In8Ge2Sb4SeS (Amm2)

In8Ge2Sb4SeS was built from Ga4GeSb2Se (I-42m) by replacing Ga by In, then replacing 50% of the Se by S in an ordered pattern.

Method
The geometry is from r2SCAN (our DFT code, 500 eV cutoff) under symmetry constraints. Single-point runs followed with the hybrid HSE06 (our DFT code). Values from PBEsol (our DFT code) follow a separate relaxation.

Computing times, on virtual CPUs of a shared AMD EPYC server
Method | k-points | One run
r2SCAN (our DFT code) | 4×4×3 | 2.3 min on 2 CPUs
r2SCAN (VASP) | 4×4×3 | not given
PBEsol (our DFT code) | 4×4×3 | 2.2 min on 1 CPU
r2SCAN+D3(BJ)-ATM (our DFT code) | 4×4×3 | 77 s on 2 CPUs
Hartree-Fock (VASP) | 2×2×2 | not given
HSE06 (our DFT code) | 2×2×2 | 84 s on 2 CPUs
One run is the wall time to compute the 16-atom cell from scratch, at fixed geometry with those k-points, plus any analysis of its bands, orbitals and charges, which differs between methods.

Spin-orbit coupling is left out of the properties listed below, though the crystal holds Sb. The formation energy's elemental references include the S8 molecule.

Structure
data_In8Ge2Sb4SeS
_symmetry_space_group_name_H-M 'Amm2'
_symmetry_Int_Tables_number 38
_cell_length_a 8.977
_cell_length_b 8.969
_cell_length_c 12.718
_cell_angle_alpha 90
_cell_angle_beta 90
_cell_angle_gamma 90
loop_
_atom_site_label
_atom_site_fract_x
_atom_site_fract_y
_atom_site_fract_z
In1 0 0.2455 0.1146
In2 0.5 0.2599 0.1196
In3 0.2538 0 0.3847
In4 0.2389 0 0.8811
Ge1 0 0 0
Ge2 0.5 0 0.5002
S1 0 0 0.5001
Se1 0.5 0 0.9999
Sb1 0.2479 0.2492 0.2499

Properties
Property | Method and value
Band gap (eV) | r2SCAN gives 0.00, HSE06 gives 0.20, PBEsol gives 0.00
Formation energy (eV/atom) | r2SCAN gives −0.266, PBEsol gives −0.112
Volume per atom (Å³) | r2SCAN gives 32.00, PBEsol gives 31.49

It has no band gap in r2SCAN. Hartree-Fock typically makes a semiconductor's gap 5.9 eV too wide. Hartree-Fock in the program VASP disagrees on the band gap, giving 5.36 eV.

Stability
At 0 K, the machine-learned potential PET-OMat-S finds no imaginary vibration in a supercell of 64 atoms.